Relaxed structures from a DFT study of interstitial C in GeTe (R3m)

They can include metastable forms and reference structures, such as a clean host or a free molecule. Learned potentials proposed many of the starting structures, and made any amorphous part.

A periodic cell (CGe25Te25, charge -2), relaxed in r2SCAN+rVV10:
51
Lattice="0 0 -10.8076 10.4285 6.0209 -3.6025 0 -12.0418 -3.6025" pbc="T T T"
Te 10.377 -3.514 -16.576
Te 8.373 -7.178 -16.462
Ge 8.4 -4.806 -14.404
Ge 10.417 -1.264 -14.434
Te 4.227 -9.564 -12.976
Te 2.115 -5.973 -12.949
Te 6.355 -5.982 -12.881
Te 8.456 -2.391 -12.847
Te 6.362 1.282 -12.77
Te 4.151 -2.435 -12.74
Ge 1.926 -10.687 -11.031
Ge 8.35 0.037 -10.954
Ge 4.196 -7.271 -10.902
Ge 6.252 -3.669 -10.908
Ge 2.013 -3.585 -10.938
Ge 10.333 -3.577 -10.943
Ge 4.163 0.012 -10.942
Ge 6.281 3.623 -10.95
Ge 8.307 -7.24 -10.835
Te 4.217 -4.884 -9.37
Te 2.075 -1.199 -9.381
Te 6.334 -1.164 -9.376
Te 8.448 2.484 -9.382
Te 2.175 -8.43 -9.331
Te 0.048 -4.79 -9.258
Te 8.381 -4.789 -9.344
Ge 6.438 1.323 -7.543
Ge 4.216 -2.604 -7.42
Ge 0.045 -2.368 -7.397
Ge 8.303 -2.34 -7.309
Ge 2.112 -5.957 -7.2
Ge 6.191 -5.974 -7.221
Ge 10.385 1.2 -7.237
Te 4.191 0.025 -6.428
Te 0.064 -7.137 -5.677
Te 2.196 -3.516 -5.716
Te 6.294 -3.51 -5.727
Te 0.124 0.073 -5.714
Te 8.356 0.056 -5.737
Te 6.302 3.615 -5.732
Te 4.234 -7.112 -5.636
Te 10.418 3.623 -5.569
Te 2.038 -10.816 -5.532
C 4.14 0.006 -4.319
Ge 2.018 -8.378 -3.703
Ge 4.148 -4.891 -3.74
Ge 2.443 -0.976 -3.685
Ge 5.793 -0.972 -3.66
Ge 4.12 1.927 -3.662
Ge 8.463 2.491 -3.704
Ge 10.404 5.962 -3.734

A periodic cell (CGe25Te25, charge +2), relaxed in r2SCAN+rVV10:
51
Lattice="0 0 -10.8076 10.4285 6.0209 -3.6025 0 -12.0418 -3.6025" pbc="T T T"
Te 10.378 -3.51 -16.487
Te 8.347 -7.161 -16.44
Ge 8.324 -4.931 -14.477
Ge 6.671 -0.965 -14.49
Ge 4.099 -4.863 -14.35
Ge 10.059 -0.989 -14.394
Ge 8.346 1.978 -14.394
Te 4.097 -9.615 -13.015
Te 6.256 -6.053 -12.957
Te 1.987 -6.021 -12.905
Te 4.089 -2.451 -12.843
Te 8.321 -2.428 -12.803
Te 6.225 1.198 -12.804
Ge 6.18 -3.674 -10.893
Ge 10.372 -3.633 -10.86
Ge 2.198 -3.549 -10.927
Ge 4.081 -0.04 -10.893
Ge 8.31 -0.016 -10.926
Ge 6.217 3.573 -10.863
Ge 10.383 3.626 -10.878
Ge 4.118 -7.316 -10.784
Te 8.318 -4.889 -9.414
Te 6.186 -1.246 -9.417
Te 8.377 2.427 -9.362
Te 0.014 -12.022 -9.283
Te 4.186 -4.862 -9.332
Te 2.049 -1.168 -9.333
Te 2.139 -8.455 -9.234
Te 0.067 -4.777 -9.14
Ge 8.27 -2.745 -7.363
Ge 5.93 1.306 -7.367
Ge 4.062 -9.589 -7.272
Ge 2.077 -6.067 -7.276
Ge 4.186 -2.398 -7.311
Ge 8.305 4.662 -7.279
Ge 6.22 -6.039 -7.178
Ge 10.325 -6.025 -7.184
Ge 2.055 1.18 -7.178
Te 8.323 -0.013 -6.477
Te 2.056 -10.818 -5.752
Te 0.032 -7.202 -5.763
Te 2.124 -3.586 -5.779
Te 4.192 -7.218 -5.677
Te 6.248 -3.573 -5.725
Te 4.201 -0.023 -5.721
Te 6.321 3.518 -5.68
Te 10.377 3.529 -5.7
C 8.373 0.016 -4.411
Ge 0.185 -4.716 -3.902
Ge 1.933 -8.386 -3.678
Ge 2.007 -1.245 -3.54

A periodic cell (CGe25Te25), relaxed in r2SCAN+rVV10:
51
Lattice="0 0 -10.8076 10.4285 6.0209 -3.6025 0 -12.0418 -3.6025" pbc="T T T"
Ge 10.321 -6.039 -17.959
Te 10.387 -3.527 -16.499
Te 8.336 -7.175 -16.432
Ge 6.211 -8.441 -14.475
Ge 8.307 -4.915 -14.462
Ge 6.661 -0.979 -14.534
Ge 10.037 -0.958 -14.387
Ge 8.368 1.937 -14.399
Ge 4.066 -4.885 -14.349
Te 4.083 -9.629 -13.01
Te 1.977 -6.037 -12.897
Te 6.24 -6.046 -12.935
Te 4.098 -2.453 -12.878
Te 8.297 -2.436 -12.759
Te 6.205 1.179 -12.769
Ge 2.19 -3.554 -10.92
Ge 6.179 -3.641 -10.915
Ge 10.395 -3.644 -10.868
Ge 4.118 -0.049 -10.917
Ge 8.304 -0.019 -10.91
Ge 10.416 3.649 -10.885
Ge 4.114 -7.304 -10.756
Te 8.297 -4.885 -9.411
Te 6.199 -1.242 -9.386
Te 8.359 2.44 -9.361
Te 0.023 -12.018 -9.292
Te 4.17 -4.861 -9.299
Te 2.037 -1.181 -9.306
Te 2.121 -8.457 -9.231
Te 0.079 -4.771 -9.156
Ge 8.311 -2.722 -7.385
Ge 5.971 1.334 -7.398
Ge 4.074 -9.628 -7.263
Ge 2.119 -6.049 -7.284
Ge 4.204 -2.392 -7.34
Ge 8.295 4.688 -7.281
Ge 6.245 -6.022 -7.214
Ge 2.09 1.196 -7.205
Te 8.29 -0.033 -6.454
Te 0.033 -7.211 -5.758
Te 2.134 -3.583 -5.774
Te 6.266 -3.592 -5.753
Te 2.055 -10.835 -5.735
Te 4.198 -7.221 -5.697
Te 4.199 0.009 -5.747
Te 6.3 3.542 -5.697
Te 10.362 3.543 -5.681
C 8.395 0.018 -4.377
Ge 0.136 -4.735 -3.901
Ge 1.949 -8.408 -3.685
Ge 1.976 -1.266 -3.537

A periodic cell (CGe25Te25, charge +1, atomic moments summing to 0.6 μB), relaxed in r2SCAN+rVV10:
51
Lattice="0 0 -10.8076 10.4285 6.0209 -3.6025 0 -12.0418 -3.6025" pbc="T T T"
Te 10.391 -3.621 -16.654
Ge 10.276 -1.262 -14.509
Ge 4.104 -4.937 -14.409
Ge 8.332 -4.9 -14.417
Te 2.057 -6.092 -12.954
Te 6.206 1.15 -13.014
Te 10.409 1.167 -12.99
Te 8.389 4.752 -13.015
Te 6.286 -6.096 -12.93
Te 8.371 -2.531 -12.93
Te 4.15 -2.551 -12.776
Ge 1.848 -10.769 -11.006
Ge 10.357 -3.62 -10.983
Ge 4.118 -7.152 -10.901
Ge 2.03 -3.638 -10.865
Ge 8.259 -0.079 -10.901
Ge 4.162 0.021 -10.937
Ge 6.225 3.566 -10.898
Ge 6.265 -3.675 -10.84
Te 1.993 -8.331 -9.412
Te 8.388 -4.856 -9.395
Te 10.424 -1.261 -9.376
Te 6.246 -1.228 -9.362
Te 4.192 2.409 -9.419
Te 8.386 2.365 -9.413
Te 4.195 -4.844 -9.34
Te 2.096 -1.222 -9.318
Ge 6.397 1.333 -7.55
Ge 0.045 -2.451 -7.372
Ge 2.021 -6.069 -7.268
Ge 6.228 -6.035 -7.326
Ge 8.234 -2.434 -7.315
Ge 8.402 4.803 -7.279
Ge 10.332 1.152 -7.232
Ge 4.125 -9.571 -7.108
Ge 4.178 -2.286 -6.626
Te 4.176 0.822 -5.875
Te 6.351 3.659 -5.873
Te 0.135 -0.072 -5.755
Te 8.184 -0.059 -5.779
Te 4.198 -7.125 -5.704
Te 6.376 -3.763 -5.691
Te 2.008 -3.727 -5.671
Te 10.419 3.515 -5.672
C 4.191 -1.055 -4.964
Ge 2.482 -1.293 -3.807
Ge 8.427 2.433 -3.842
Ge 1.998 -8.473 -3.729
Ge 5.872 -1.247 -3.712
Te 2.148 1.122 -2.234
Ge 0.026 -0.116 -0.081

A periodic cell (CGe50Te50), relaxed in r2SCAN+rVV10:
101
Lattice="10.4285 -6.0209 -7.205 0 12.0418 -7.205 10.4285 6.0209 7.205" pbc="T T T"
Ge 10.487 3.601 -10.84
Ge 8.361 7.194 -10.758
Ge 12.55 7.189 -10.801
Te 8.378 2.487 -9.384
Te 12.533 9.692 -9.351
Te 10.432 -1.147 -9.331
Te 12.514 2.497 -9.319
Te 6.266 6.05 -9.324
Te 10.487 6.074 -9.318
Te 14.613 6.081 -9.33
Te 8.361 9.653 -9.333
Te 16.68 9.687 -9.341
Te 4.126 9.535 -9.131
Ge 6.51 1.256 -7.418
Ge 10.376 8.434 -7.278
Ge 10.434 1.119 -7.226
Ge 8.393 4.842 -7.246
Ge 12.512 4.785 -7.166
Ge 16.687 4.777 -7.165
Ge 14.606 8.34 -7.174
Ge 6.267 8.395 -7.191
Ge 4.174 12.026 -7.183
Ge 8.359 11.986 -7.226
Ge 12.517 11.975 -7.225
Ge 16.709 11.958 -7.209
Te 8.314 0.028 -5.756
Te 6.329 3.74 -5.798
Te 10.445 -3.584 -5.742
Te 12.51 0.033 -5.747
Te 10.417 3.67 -5.736
Te 14.597 3.686 -5.688
Te 4.179 7.286 -5.723
Te 8.353 7.303 -5.744
Te 12.494 7.292 -5.721
Te 16.7 7.287 -5.718
Te 2.08 10.884 -5.729
Te 6.268 10.894 -5.729
Te 10.415 10.885 -5.75
Te 14.602 10.878 -5.734
Te 18.794 10.876 -5.745
Ge 5.831 -1.346 -3.658
Ge 8.331 2.315 -3.662
Ge 10.438 -1.304 -3.608
Ge 14.615 -1.159 -3.592
Ge 12.522 2.378 -3.589
Ge 16.691 2.389 -3.572
Ge 4.154 2.54 -3.573
Ge 10.467 5.939 -3.615
Ge 2.09 6.023 -3.567
Ge 6.268 6.007 -3.58
Ge 14.608 5.976 -3.622
Ge 18.758 5.958 -3.622
Ge 4.19 9.587 -3.6
Ge 8.321 9.625 -3.618
Ge 12.522 9.568 -3.634
Ge 16.703 9.57 -3.648
Ge 14.604 13.106 -3.589
Ge 6.253 13.211 -3.6
Ge 10.431 13.243 -3.56
Te 6.173 1.149 -2.296
Te 2.15 1.204 -2.207
Te 10.414 1.242 -2.15
Te 10.415 8.494 -2.159
Te 14.605 8.498 -2.153
Te 14.598 1.275 -2.117
Te 18.798 1.251 -2.147
Te 8.338 4.839 -2.142
Te 12.524 4.878 -2.111
Te 16.679 4.888 -2.11
Te 6.274 8.512 -2.119
Te 8.307 12.097 -2.124
Te 12.501 12.071 -2.121
Te 10.42 15.676 -2.085
Te 4.169 5.014 -2.04
Ge 12.298 7.303 -0.153
Ge 8.41 14.456 -0.081
Ge 10.457 3.514 -0.02
Ge 18.796 3.5 -0.009
Ge 2.1 3.555 -0.014
Ge 6.283 3.553 0.021
Ge 8.354 7.135 -0.011
Ge 4.171 7.178 0.008
Ge 14.612 10.812 -0.036
Ge 10.371 10.857 -0.032
Ge 12.499 14.389 0.031
Ge 10.443 17.975 -0.047
Ge 14.653 3.747 0.603
Te 14.639 6.797 1.318
Te 6.26 6.033 1.446
Te 12.445 9.769 1.413
Te 12.432 2.341 1.537
Te 4.174 2.464 1.483
Te 8.363 2.45 1.479
Te 10.466 6.061 1.467
Te 8.344 9.666 1.468
Te 10.389 13.305 1.483
Te 16.819 2.321 1.563
C 14.649 4.939 2.303
Ge 12.952 4.746 3.465
Ge 8.374 4.715 3.638
Ge 10.467 8.347 3.573

A periodic cell (CGe50Te50, charge -2), relaxed in r2SCAN+rVV10:
101
Lattice="10.4285 -6.0209 -7.205 0 12.0418 -7.205 10.4285 6.0209 7.205" pbc="T T T"
Ge 10.479 3.581 -10.86
Ge 8.364 7.219 -10.751
Ge 12.521 7.175 -10.787
Te 8.386 2.5 -9.37
Te 10.448 -1.132 -9.309
Te 12.518 2.487 -9.328
Te 6.265 6.079 -9.312
Te 10.428 6.085 -9.319
Te 14.602 6.083 -9.314
Te 12.526 9.672 -9.323
Te 16.678 9.677 -9.323
Te 8.369 9.674 -9.234
Te 4.175 9.643 -9.145
Ge 6.491 1.245 -7.439
Ge 10.324 8.467 -7.291
Ge 10.442 1.131 -7.187
Ge 8.33 4.768 -7.17
Ge 6.267 8.35 -7.209
Ge 4.178 11.929 -7.171
Ge 8.336 11.948 -7.24
Ge 12.52 12.019 -7.169
Ge 16.701 12.017 -7.166
Ge 12.528 4.798 -7.146
Ge 16.697 4.795 -7.148
Ge 14.609 8.363 -7.144
Te 10.405 -3.559 -5.723
Te 12.515 0.047 -5.726
Te 8.323 0.064 -5.736
Te 6.251 3.621 -5.719
Te 10.422 3.679 -5.697
Te 14.606 3.685 -5.704
Te 4.171 7.255 -5.725
Te 8.355 7.283 -5.702
Te 12.498 7.304 -5.703
Te 16.713 7.302 -5.702
Te 2.072 10.869 -5.708
Te 6.276 10.869 -5.705
Te 10.439 10.909 -5.694
Te 14.603 10.921 -5.695
Te 18.764 10.91 -5.689
Ge 5.844 -1.034 -3.717
Ge 4.184 1.844 -3.673
Ge 10.4 5.981 -3.656
Ge 14.609 5.982 -3.719
Ge 8.31 9.605 -3.656
Ge 12.502 9.58 -3.657
Ge 16.718 9.577 -3.654
Ge 14.607 -1.309 -3.649
Ge 12.507 2.316 -3.641
Ge 16.712 2.315 -3.64
Ge 2.144 5.972 -3.552
Ge 6.214 5.972 -3.553
Ge 18.818 5.977 -3.65
Ge 4.178 9.573 -3.603
Ge 6.267 13.2 -3.581
Ge 10.426 13.242 -3.55
Ge 10.409 -1.318 -3.547
Ge 8.335 2.341 -3.546
Ge 14.609 13.207 -3.545
Te 14.599 1.148 -2.211
Te 12.491 4.879 -2.204
Te 16.714 4.877 -2.202
Te 10.391 8.523 -2.167
Te 14.599 8.503 -2.174
Te 10.437 1.249 -2.113
Te 18.77 1.249 -2.109
Te 4.175 4.909 -2.053
Te 8.331 4.891 -2.11
Te 6.257 8.51 -2.126
Te 8.35 12.106 -2.118
Te 12.511 12.105 -2.108
Te 2.007 1.243 -1.974
Te 6.345 1.242 -1.972
Te 10.408 15.697 -2.029
Ge 14.613 3.4 -0.22
Ge 12.301 7.269 -0.24
Ge 4.182 7.09 -0.072
Ge 8.459 14.484 -0.078
Ge 2.091 3.528 0.004
Ge 6.267 3.528 0
Ge 10.447 3.563 -0.017
Ge 18.769 3.565 -0.014
Ge 8.345 7.152 0.018
Ge 14.608 10.745 0
Ge 10.459 10.787 0.034
Ge 12.513 14.373 -0.007
Ge 10.452 17.966 -0.035
Te 14.604 6.048 0.747
Te 12.569 2.522 1.445
Te 4.176 2.429 1.477
Te 8.369 2.463 1.477
Te 16.641 2.52 1.45
Te 6.262 6.066 1.48
Te 10.453 6.085 1.463
Te 12.525 9.642 1.485
Te 8.356 9.697 1.506
Te 10.421 13.302 1.505
C 14.611 5.975 2.837
Ge 12.947 4.99 3.492
Ge 8.377 4.709 3.658
Ge 10.455 8.361 3.66

A periodic cell (CGe50Te50, charge -2), relaxed in r2SCAN+rVV10:
101
Lattice="10.4285 -6.0209 -7.205 0 12.0418 -7.205 10.4285 6.0209 7.205" pbc="T T T"
Ge 10.476 3.643 -10.844
Ge 12.514 7.222 -10.792
Ge 8.378 7.275 -10.75
Te 8.409 2.441 -9.384
Te 10.441 -1.194 -9.321
Te 12.525 2.426 -9.324
Te 6.28 6.024 -9.318
Te 10.45 6.016 -9.324
Te 14.606 6.018 -9.323
Te 8.377 9.618 -9.258
Te 12.529 9.611 -9.332
Te 16.682 9.613 -9.33
Te 4.178 9.575 -9.181
Ge 6.462 1.314 -7.406
Ge 10.333 8.488 -7.285
Ge 10.432 1.193 -7.176
Ge 8.333 4.819 -7.177
Ge 6.264 8.425 -7.211
Ge 4.175 12.036 -7.181
Ge 12.507 12.057 -7.17
Ge 16.706 12.056 -7.172
Ge 12.535 4.835 -7.141
Ge 16.674 4.834 -7.142
Ge 14.607 8.421 -7.141
Te 10.417 -3.607 -5.741
Te 8.318 0.011 -5.739
Te 12.518 -0.001 -5.717
Te 6.256 3.566 -5.737
Te 10.429 3.61 -5.707
Te 14.605 3.604 -5.707
Te 4.177 7.195 -5.736
Te 8.348 7.218 -5.716
Te 12.509 7.236 -5.703
Te 16.705 7.235 -5.703
Te 2.088 10.83 -5.728
Te 6.264 10.83 -5.727
Te 10.434 10.837 -5.714
Te 14.608 10.847 -5.7
Te 18.778 10.836 -5.715
Ge 5.843 -0.954 -3.708
Ge 4.178 1.931 -3.712
Ge 14.608 6.005 -3.723
Ge 10.406 -1.257 -3.551
Ge 14.604 -1.264 -3.642
Ge 12.516 2.375 -3.643
Ge 16.693 2.374 -3.644
Ge 10.415 6.024 -3.63
Ge 18.799 6.025 -3.636
Ge 4.175 9.633 -3.584
Ge 12.509 9.649 -3.627
Ge 8.304 9.662 -3.638
Ge 16.707 9.652 -3.631
Ge 6.267 13.242 -3.583
Ge 8.332 2.401 -3.54
Ge 2.143 6.032 -3.543
Ge 6.21 6.031 -3.542
Ge 10.404 13.293 -3.543
Ge 14.606 13.27 -3.535
Te 14.605 1.127 -2.183
Te 12.513 4.798 -2.193
Te 16.704 4.798 -2.196
Te 14.611 8.442 -2.186
Te 10.374 8.462 -2.176
Te 10.442 1.182 -2.124
Te 18.77 1.184 -2.125
Te 8.341 4.827 -2.114
Te 6.255 8.445 -2.118
Te 8.334 12.035 -2.116
Te 12.505 12.043 -2.112
Te 10.407 15.637 -2.052
Te 2.038 1.239 -1.978
Te 6.317 1.238 -1.977
Te 4.176 4.856 -2.043
Ge 14.606 3.383 -0.202
Ge 12.321 7.334 -0.2
Ge 4.175 7.102 -0.085
Ge 8.449 14.509 -0.08
Ge 8.344 -0.009 -0.011
Ge 2.096 3.613 -0.008
Ge 6.255 3.613 -0.009
Ge 10.447 3.624 -0.003
Ge 18.763 3.623 -0.006
Ge 8.349 7.212 0.033
Ge 10.451 10.839 0.032
Ge 14.607 10.805 -0.008
Ge 12.517 14.446 -0.006
Te 14.607 6.018 0.748
Te 4.177 2.41 1.48
Te 8.365 2.414 1.468
Te 12.549 2.435 1.467
Te 16.664 2.433 1.466
Te 6.261 6.021 1.489
Te 10.468 6.033 1.47
Te 8.355 9.631 1.499
Te 12.532 9.587 1.469
Te 10.434 13.24 1.49
C 14.607 6.029 2.846
Ge 12.941 5.067 3.497
Ge 8.377 4.765 3.657
Ge 10.45 8.423 3.663
Ge 10.436 6.013 7.192

A periodic cell (CGe25Te25, charge -2), relaxed in r2SCAN+rVV10:
51
Lattice="0 0 -10.8076 10.4285 6.0209 -3.6025 0 -12.0418 -3.6025" pbc="T T T"
Te 8.385 -7.19 -16.649
Ge 10.344 -1.317 -14.556
Ge 8.287 -4.804 -14.425
Te 6.206 1.159 -13.001
Te 0.04 -9.648 -12.926
Te 6.32 -6.072 -12.885
Te 4.178 -2.421 -12.875
Te 8.365 -2.445 -12.933
Te 2.22 -6.098 -12.845
Ge 8.462 0.552 -11.198
Ge 6.797 3.46 -11.194
Ge 2.198 -10.755 -11.112
Ge 2.143 -3.513 -11.086
Ge 10.125 3.438 -11.105
Ge 4.117 -7.329 -10.957
Ge 8.368 -7.053 -11.008
Ge 10.334 -3.714 -10.965
Ge 6.192 -3.71 -10.899
Ge 4.069 -0.067 -10.945
C 8.42 2.459 -10.538
Te 0.064 -4.824 -9.435
Te 2.096 -1.218 -9.36
Te 2.084 -8.465 -9.343
Te 4.187 -4.807 -9.321
Te 6.194 -8.464 -9.205
Te 8.361 -4.685 -9.244
Te 6.237 -1.207 -9.188
Te 4.185 2.361 -9.192
Te 10.343 5.939 -9.229
Te 8.346 2.395 -8.437
Ge 4.299 -2.366 -7.497
Ge 6.115 -6.034 -7.354
Ge 8.226 -2.416 -7.349
Ge 2.067 -6.088 -7.212
Ge 6.104 1.114 -7.229
Te 0.002 -7.186 -5.662
Te 4.163 -7.216 -5.743
Te 6.238 -3.627 -5.729
Te 1.982 -3.677 -5.621
Te 4.079 -0.074 -5.571
Te 8.297 -0.069 -5.6
Ge 6.263 -1.181 -3.861
Ge 4.206 2.408 -3.872
Ge 0.158 -4.906 -3.792
Ge 4.042 -4.855 -3.76
Ge 8.331 2.396 -3.827
Ge 1.972 -8.44 -3.711
Ge 2.064 -1.221 -3.683
Te 2.102 1.188 -2.064
Te 0.036 -2.406 -2.009
Ge 0.129 -0.002 -0.281

A periodic cell (CGe25Te25), relaxed in HSE06:
51
Lattice="0 0 -10.8076 10.4285 6.0209 -3.6025 0 -12.0418 -3.6025" pbc="T T T"
Te 10.377 -3.602 -16.658
Ge 10.307 -1.284 -14.492
Ge 8.335 -4.898 -14.401
Te 6.185 1.204 -13.006
Te 10.408 1.168 -12.972
Te 8.386 4.739 -12.998
Te 2.05 -6.083 -12.939
Te 6.268 -6.071 -12.938
Te 8.393 -2.539 -12.915
Te 4.148 -2.539 -12.77
Ge 1.858 -10.806 -11.023
Ge 10.366 -3.604 -10.995
Ge 4.156 0.027 -10.95
Ge 4.145 -7.161 -10.894
Ge 2.031 -3.645 -10.851
Ge 8.239 -0.063 -10.909
Ge 6.216 3.556 -10.94
Ge 6.259 -3.69 -10.839
Te 8.404 2.376 -9.456
Te 2.03 -8.365 -9.417
Te 8.396 -4.852 -9.408
Te 6.242 -1.215 -9.388
Te 10.415 -1.238 -9.371
Te 4.199 2.407 -9.42
Te 4.199 -4.868 -9.349
Te 2.096 -1.211 -9.342
Ge 6.419 1.308 -7.579
Ge 0.03 -2.45 -7.385
Ge 1.998 -6.072 -7.269
Ge 6.236 -6.043 -7.326
Ge 8.238 -2.44 -7.314
Ge 8.379 4.78 -7.271
Ge 10.328 1.169 -7.235
Ge 4.083 -9.527 -7.139
Ge 4.176 -2.275 -6.584
Te 4.204 0.78 -5.915
Te 6.34 3.61 -5.862
Te 8.187 -0.059 -5.79
Te 4.204 -7.093 -5.683
Te 6.403 -3.769 -5.686
Te 1.975 -3.739 -5.672
Te 0.149 -0.073 -5.74
Te 10.418 3.536 -5.649
C 4.19 -1.074 -4.943
Ge 2.496 -1.287 -3.785
Ge 8.419 2.436 -3.822
Ge 2.01 -8.466 -3.721
Ge 5.866 -1.219 -3.706
Ge 4.081 -4.924 -3.605
Te 2.137 1.113 -2.218
Ge 0.031 -0.137 -0.082

A periodic cell (CGe25Te25, charge -1, net moment 1 μB), relaxed in HSE06:
51
Lattice="0 0 -10.8076 10.4285 6.0209 -3.6025 0 -12.0418 -3.6025" pbc="T T T"
Te 10.346 -3.692 -16.42
Ge 8.376 -4.621 -14.629
Ge 10.32 -1.31 -14.589
Te 2.078 -6.036 -12.976
Te 4.201 -2.378 -12.939
Te 8.363 -2.237 -12.853
Te 6.21 -6.055 -12.833
Te 6.224 1.234 -12.772
Te 8.315 4.796 -12.029
Ge 4.218 -7.21 -11.098
Ge 4.32 0.041 -11.116
Ge 6.117 -3.648 -10.972
Ge 8.216 -0.003 -10.956
Ge 2.057 -3.658 -10.805
Ge 6.081 3.504 -10.804
Te 8.393 -4.779 -9.453
Te 4.17 -4.784 -9.374
Te 6.247 -1.207 -9.374
Te 2.11 -8.422 -9.295
Te 0.013 -4.757 -9.271
Te 1.979 -1.239 -9.21
Te 4.067 2.343 -9.175
Te 8.292 2.381 -9.229
Ge 6.805 -6.187 -7.617
Ge 0.144 -9.627 -7.517
Ge 6.303 1.228 -7.498
Ge 0.191 -2.486 -7.426
Ge 4.032 -2.462 -7.386
Ge 10.332 1.091 -7.37
Ge 8.321 4.8 -7.435
Ge 1.982 -6.04 -7.288
Ge 2.066 1.19 -7.269
Ge 8.29 -2.419 -7.2
Te 8.378 -0.023 -5.771
Te 6.209 3.579 -5.841
Te 0.044 -7.221 -5.73
Te 6.315 -3.636 -5.665
Te 4.193 0.013 -5.698
Te 4.181 -7.272 -5.569
Te 2.247 -3.688 -5.649
Te 0.033 0.012 -5.616
Ge 8.483 2.952 -4.015
Ge 2.2 -8.332 -3.911
Ge 2.174 -1.09 -3.919
Ge 10.092 5.818 -3.925
Ge 4.106 -4.934 -3.75
Ge 6.192 -1.293 -3.689
Ge 4.047 2.33 -3.749
C 8.418 4.85 -3.312
Te 0.061 -2.389 -2.254
Te 2.083 1.198 -2.209

A periodic cell (CGe25Te25, charge -2), relaxed in HSE06:
51
Lattice="0 0 -10.8076 10.4285 6.0209 -3.6025 0 -12.0418 -3.6025" pbc="T T T"
Te 10.368 -3.514 -16.592
Te 8.37 -7.188 -16.468
Ge 8.392 -4.805 -14.392
Ge 10.427 -1.264 -14.424
Te 4.234 -9.584 -12.975
Te 2.122 -5.968 -12.955
Te 6.344 -5.975 -12.885
Te 8.462 -2.388 -12.845
Te 6.374 1.289 -12.767
Te 4.141 -2.432 -12.741
Ge 1.925 -10.676 -11.027
Ge 4.195 -7.283 -10.905
Ge 6.247 -3.66 -10.893
Ge 2.009 -3.574 -10.916
Ge 10.339 -3.568 -10.943
Ge 4.164 0.013 -10.946
Ge 8.342 0.031 -10.933
Ge 6.273 3.621 -10.933
Te 4.213 -4.901 -9.386
Te 8.394 -4.791 -9.354
Te 2.087 -1.182 -9.37
Te 6.318 -1.149 -9.371
Te 8.448 2.482 -9.397
Te 0.119 -11.968 -9.338
Te 2.177 -8.42 -9.347
Te 0.03 -4.793 -9.264
Ge 6.441 1.328 -7.524
Ge 4.216 -2.607 -7.422
Ge 0.048 -2.371 -7.384
Ge 8.295 -2.337 -7.304
Ge 2.107 -5.962 -7.188
Ge 6.199 -5.974 -7.211
Ge 10.388 1.206 -7.229
Ge 8.308 4.798 -7.23
Te 4.187 0.024 -6.431
Te 8.361 0.053 -5.752
Te 6.294 3.624 -5.75
Te 0.07 -7.145 -5.677
Te 2.199 -3.528 -5.735
Te 6.291 -3.519 -5.744
Te 4.234 -7.102 -5.635
Te 10.424 3.627 -5.577
Te 2.031 -10.827 -5.536
C 4.142 0.005 -4.332
Ge 2.027 -8.389 -3.687
Ge 4.15 -4.888 -3.733
Ge 2.453 -0.973 -3.689
Ge 5.784 -0.964 -3.663
Ge 4.123 1.913 -3.664
Ge 8.469 2.498 -3.704
Ge 10.409 5.954 -3.714

A periodic cell (CGe25Te25, charge +2), relaxed in HSE06:
51
Lattice="0 0 -10.8076 10.4285 6.0209 -3.6025 0 -12.0418 -3.6025" pbc="T T T"
Ge 8.004 -4.723 -14.61
Ge 6.271 -1.282 -14.416
Te 8.339 4.815 -13.054
Te 2.075 -5.953 -12.961
Te 6.139 -6.005 -13.035
Te 4.257 -2.407 -12.954
Te 6.34 1.196 -12.979
Te 0.041 -9.659 -12.909
Te 8.483 -2.534 -12.937
Ge 6.216 -3.596 -10.99
Ge 10.344 3.27 -11.011
Ge 0.023 -7.38 -10.914
Ge 4.125 -7.181 -10.89
Ge 8.318 -0.085 -10.851
Ge 6.129 3.538 -10.909
Ge 2.076 -3.523 -10.835
Ge 4.154 -0.066 -10.807
Ge 8.277 -7.261 -10.647
Ge 1.966 -10.904 -10.259
Te 0.018 -4.854 -9.462
Te 8.496 -4.816 -9.469
Te 4.202 -4.759 -9.44
Te 6.306 -1.242 -9.356
Te 8.296 2.303 -9.438
Te 4.148 2.395 -9.383
Te 9.623 5.557 -9.407
Te 6.148 -8.489 -9.324
Te 2.152 -8.291 -9.252
Te 2.079 -1.152 -9.303
C 0.846 -11.548 -8.617
Ge 0.266 -9.931 -7.375
Ge 10.424 1.172 -7.39
Ge 6.238 -6.019 -7.323
Ge 4.057 -2.314 -7.31
Ge 6.279 1.141 -7.288
Ge 4.28 -9.569 -7.213
Ge 2.027 -5.97 -7.211
Ge 8.417 -2.457 -7.233
Te 6.238 -3.575 -5.864
Te 0.04 -7.148 -5.75
Te 4.205 -7.145 -5.774
Te 8.413 0.002 -5.843
Te 2.047 -3.43 -5.738
Te 4.324 -0.008 -5.651
Ge 1.956 -0.815 -3.782
Ge 8.333 2.39 -3.722
Ge 10.382 5.993 -3.714
Ge 2.024 -8.411 -3.602
Ge 4.085 -4.792 -3.649
Te 0.075 -2.269 -2.269
Te 2.27 1.311 -2.018
